Relaxed structures: ZrNbCAs

Films of ZrNbCAs with (11-20) faces were cut to different thicknesses. Each has the bulk's composition, and bare surfaces. The in-plane lattice was held at the bulk's, and all atoms relaxed.

ZrNbCAs (P-3m1), relaxed in r2SCAN:
{"group": "P-3m1", "cell": {"a": 3.396, "c": 12.279}, "sites": [["As", "2d", "1/3", "2/3", 0.7379], ["C", "1a", 0, 0, 0], ["C", "1b", 0, 0, 0.5], ["Nb", "2d", "1/3", "2/3", 0.4089], ["Zr", "2d", "1/3", "2/3", 0.1028]]}

ZrNbCAs (P-3m1), relaxed in PBEsol:
{"group": "P-3m1", "cell": {"a": 3.351, "c": 12.275}, "sites": [["As", "2d", "1/3", "2/3", 0.7382], ["C", "1a", 0, 0, 0], ["C", "1b", 0, 0, 0.5], ["Nb", "2d", "1/3", "2/3", 0.4088], ["Zr", "2d", "1/3", "2/3", 0.1023]]}

The (11-20) surface of ZrNbCAs (P-3m1), 5.0 Å film, relaxed in r2SCAN:
24
Lattice="12.2791 0 0 0 5.8814 0 0 0 16.3525" pbc="T T F"
As 3.211 0.688 6.2
As 9.068 5.193 6.2
Zr 11.13 1.092 6.502
Zr 1.149 4.789 6.502
Nb 7.22 1.112 6.73
C 0 2.941 6.675
C 6.14 2.941 6.652
Nb 5.06 4.769 6.73
C 0 0 8.176
C 6.14 0 8.176
Zr 1.34 1.915 8.176
Nb 4.833 1.915 8.176
As 9.15 1.943 8.176
As 3.129 3.938 8.176
Nb 7.446 3.967 8.176
Zr 10.939 3.967 8.176
Nb 7.22 1.112 9.623
Nb 5.06 4.769 9.623
C 0 2.941 9.677
C 6.14 2.941 9.701
Zr 11.13 1.092 9.851
Zr 1.149 4.789 9.851
As 3.211 0.688 10.152
As 9.068 5.193 10.152

The (11-20) surface of ZrNbCAs (P-3m1), 5.0 Å film, relaxed in PBEsol:
24
Lattice="12.2749 0 0 0 5.8049 0 0 0 16.3525" pbc="T T F"
As 3.206 0.699 6.28
As 9.068 5.106 6.28
Zr 11.133 1.067 6.528
Zr 1.142 4.738 6.528
Nb 7.208 1.084 6.731
C 0 2.902 6.667
C 6.137 2.902 6.655
Nb 5.067 4.721 6.731
C 0 0 8.176
C 6.137 0 8.176
Zr 1.334 1.891 8.176
Nb 4.836 1.899 8.176
As 9.15 1.882 8.176
As 3.125 3.923 8.176
Nb 7.438 3.906 8.176
Zr 10.941 3.914 8.176
Nb 7.208 1.084 9.622
Nb 5.067 4.721 9.622
C 0 2.902 9.685
C 6.137 2.902 9.697
Zr 11.133 1.067 9.825
Zr 1.142 4.738 9.825
As 3.206 0.699 10.073
As 9.068 5.106 10.073

The (11-20) surface of ZrNbCAs (P-3m1), 6.7 Å film, relaxed in r2SCAN:
32
Lattice="12.2791 0 0 0 5.8814 0 0 0 18.0287" pbc="T T F"
As 3.239 0.706 6.179
As 9.04 5.175 6.179
Zr 11.045 1.107 6.539
Zr 1.234 4.774 6.539
C 0 2.941 6.624
C 6.14 2.941 6.632
Nb 7.203 1.101 6.732
Nb 5.077 4.78 6.732
C 0 0 8.073
Zr 1.295 1.903 8.093
As 9.126 1.984 8.141
As 3.153 3.897 8.141
Zr 10.984 3.978 8.093
C 6.14 0 8.226
Nb 4.935 1.948 8.207
Nb 7.344 3.934 8.207
Nb 7.344 0.993 9.822
C 6.14 2.941 9.803
Nb 4.935 4.888 9.822
As 3.153 0.956 9.888
Zr 10.984 1.038 9.936
Zr 1.295 4.844 9.936
As 9.126 4.925 9.888
C 0 2.941 9.956
Nb 5.077 1.839 11.296
Nb 7.203 4.042 11.296
C 0 0 11.404
C 6.14 0 11.397
Zr 1.234 1.833 11.489
Zr 11.045 4.048 11.489
As 9.04 2.234 11.85
As 3.239 3.647 11.85

The (11-20) surface of ZrNbCAs (P-3m1), 6.7 Å film, relaxed in PBEsol:
32
Lattice="12.2749 0 0 0 5.8049 0 0 0 18.0287" pbc="T T F"
As 3.23 0.722 6.285
As 9.045 5.083 6.285
Zr 11.063 1.08 6.559
C 0 2.902 6.633
C 6.137 2.902 6.65
Zr 1.212 4.725 6.559
Nb 7.203 1.077 6.749
Nb 5.072 4.728 6.749
C 0 0 8.105
Zr 1.283 1.89 8.117
As 9.127 1.941 8.147
As 3.148 3.864 8.147
Zr 10.992 3.915 8.117
C 6.137 0 8.232
Nb 4.931 1.924 8.216
Nb 7.343 3.881 8.216
Nb 7.343 0.978 9.813
C 6.137 2.902 9.796
Nb 4.931 4.827 9.813
As 3.148 0.961 9.882
Zr 10.992 1.013 9.912
C 0 2.902 9.924
Zr 1.283 4.792 9.912
As 9.127 4.844 9.882
Nb 5.072 1.825 11.28
Nb 7.203 3.98 11.28
C 0 0 11.396
C 6.137 0 11.379
Zr 1.212 1.823 11.47
Zr 11.063 3.982 11.47
As 9.045 2.181 11.744
As 3.23 3.624 11.744

The (11-20) surface of ZrNbCAs (P-3m1), 8.4 Å film, relaxed in r2SCAN:
40
Lattice="12.2791 0 0 0 5.8814 0 0 0 19.705" pbc="T T F"
As 3.247 0.678 6.143
As 9.032 5.203 6.143
Zr 11.056 1.095 6.503
Zr 1.223 4.787 6.503
C 0 2.941 6.614
C 6.14 2.941 6.594
Nb 7.181 1.103 6.709
Nb 5.098 4.778 6.709
C 0 0 8.056
Zr 1.31 1.929 8.086
As 9.113 1.964 8.124
As 3.166 3.918 8.124
Zr 10.969 3.952 8.086
C 6.14 0 8.224
Nb 4.964 1.969 8.233
Nb 7.315 3.913 8.233
As 3.164 0.945 9.852
Nb 7.281 0.947 9.852
Zr 11.066 1.005 9.852
C 0 2.941 9.852
C 6.14 2.941 9.852
Zr 1.213 4.877 9.852
Nb 4.999 4.934 9.852
As 9.115 4.937 9.852
C 6.14 0 11.481
Nb 4.964 1.969 11.472
Nb 7.315 3.913 11.472
C 0 0 11.649
Zr 1.31 1.929 11.619
As 9.113 1.964 11.581
As 3.166 3.918 11.581
Zr 10.969 3.952 11.619
Nb 7.181 1.103 12.996
Nb 5.098 4.778 12.996
C 0 2.941 13.091
C 6.14 2.941 13.111
Zr 11.056 1.095 13.202
Zr 1.223 4.787 13.202
As 3.247 0.678 13.562
As 9.032 5.203 13.562

The (11-20) surface of ZrNbCAs (P-3m1), 8.4 Å film, relaxed in PBEsol:
40
Lattice="12.2749 0 0 0 5.8049 0 0 0 19.705" pbc="T T F"
As 3.24 0.697 6.271
As 9.035 5.108 6.271
Zr 11.068 1.072 6.541
Zr 1.207 4.733 6.541
C 0 2.902 6.634
C 6.137 2.902 6.631
Nb 7.185 1.078 6.739
Nb 5.09 4.727 6.739
C 0 0 8.088
Zr 1.302 1.91 8.115
As 9.112 1.922 8.15
As 3.163 3.883 8.15
Zr 10.973 3.895 8.115
C 6.137 0 8.239
Nb 4.955 1.941 8.247
Nb 7.32 3.864 8.247
As 3.158 0.939 9.852
Nb 7.277 0.943 9.852
Zr 11.07 0.988 9.852
C 0 2.902 9.852
C 6.137 2.902 9.852
Zr 1.205 4.817 9.852
Nb 4.998 4.862 9.852
As 9.117 4.866 9.852
C 6.137 0 11.466
Nb 4.955 1.941 11.458
Nb 7.32 3.864 11.458
C 0 0 11.617
Zr 1.302 1.91 11.59
As 9.112 1.922 11.555
As 3.163 3.883 11.555
Zr 10.973 3.895 11.59
Nb 7.185 1.078 12.966
Nb 5.09 4.727 12.966
C 0 2.902 13.071
C 6.137 2.902 13.074
Zr 11.068 1.072 13.163
Zr 1.207 4.733 13.163
As 3.24 0.697 13.434
As 9.035 5.108 13.434
